Y3Cu4Ga4 (Immm)

Y3Cu4Ga4 was built from Y3Pd4Ga4 (Immm) by replacing Pd by Cu.

r2SCAN: meta-GGA DFT (VASP), gave the structure
PBEsol: plane-wave DFT (GPAW), relaxed for itself
PET-MAD-S 1.6: machine-learned potential, relaxed for itself

Computing times, on virtual CPUs of a shared Intel Xeon server
Method | k-points | One run
r2SCAN (VASP) | 7×7×7 | not given
r2SCAN (GPAW) | 7×7×7 | 11 min on 8 CPUs
PBEsol (GPAW) | 7×7×7 | 2.4 min on 8 CPUs
PET-MAD-S 1.6 | n/a | under 1 s on 1 CPU
One run is the wall time to compute the 11-atom cell from scratch, at fixed geometry with those k-points, plus any analysis of its bands, orbitals and charges, which differs between methods.

The density of states is a broadened average over interpolated bands, and can be 20% or more from the value at the Fermi level itself.

{"space_group": "Immm (No. 71)", "abc_angstrom": [4.142, 6.752, 14.061], "angles": [90, 90, 90], "sites": [["Ga", "8l", 0, 0.31, 0.333], ["Y", "2a", 0, 0, 0], ["Y", "4j", 0, 0.5, 0.1286], ["Cu", "4h", 0, 0.1845, 0.5], ["Cu", "4i", 0, 0, 0.2173]]}

At 0 K, PET-MAD-S 1.6 finds no imaginary vibration in a supercell of 44 atoms.

Property | Method and value
Formation energy (eV/atom) | r2SCAN gives −0.477, PBEsol gives −0.468, PET-MAD-S 1.6 gives −0.509
Volume per atom (Å³) | r2SCAN gives 17.88, PBEsol gives 17.52, PET-MAD-S 1.6 gives 17.80
Bulk modulus (GPa) | PET-MAD-S 1.6 gives 84
Density of states within 0.4 eV of E_F (states/eV per atom) | r2SCAN gives 0.57, PBEsol gives 0.61

It has no band gap in r2SCAN.